Crystal record: IrPd2CoGe2 (P4/nmm)

This crystal was derived from IrPd2NiGe2 (P4/nmm; itself made from PdNiGe by substitution) by replacing Ni by Co.

Method
PBEsol: plane-wave DFT (our DFT code), gave the structure
MACE-MPA-0: machine-learned potential, relaxed for itself

Computing times, on virtual CPUs of a shared Intel Xeon (Granite Rapids) server
Method | k-points | One run
PBEsol (our DFT code) | 8×8×3 | 3.2 min on 2 CPUs
MACE-MPA-0 | n/a | under 1 s on 1 CPU
One run is the wall time to compute the 12-atom cell from scratch, at fixed geometry with those k-points, plus any analysis of its bands, orbitals and charges, which differs between methods.

The density of states is a broadened average over interpolated bands, and can be 20% or more from the value at the Fermi level itself. The orbitals' densities at the program's own Fermi level add up to more than the PBEsol density of states. Two such values in three are over 10% too low, and some by half. The spins were started parallel, and another order may lie lower.

Structure
Tetragonal, P4/nmm (No. 129, origin choice 1), with a = 3.726 Å, c = 12.408 Å
Co 2b (0, 0, 1/2)
Ge 2c (1/2, 0, 0.1332), 2c (0, 1/2, 0.3882)
Pd 2c (1/2, 0, 0.3285), 2c (0, 1/2, 0.1941)
Ir 2a (0, 0, 0)

Properties
Property | Method and value
Formation energy (eV/atom) | PBEsol gives −0.275, MACE-MPA-0 gives −0.277
Spin moment per atom (μB) | PBEsol gives 0.04
Volume per atom (Å³) | PBEsol gives 14.36, MACE-MPA-0 gives 15.07
Bulk modulus (GPa) | MACE-MPA-0 gives 155
Density of states within 0.4 eV of E_F (states/eV per atom) | PBEsol gives 0.75

It has no band gap in PBEsol, and the states at the Fermi level are mainly Co d and Ir d. Local-orbital PBE in the program CP2K has no result, as it failed a test of convergence.

Stability
At 0 K, MACE-MPA-0 finds no imaginary vibration in a supercell of 48 atoms.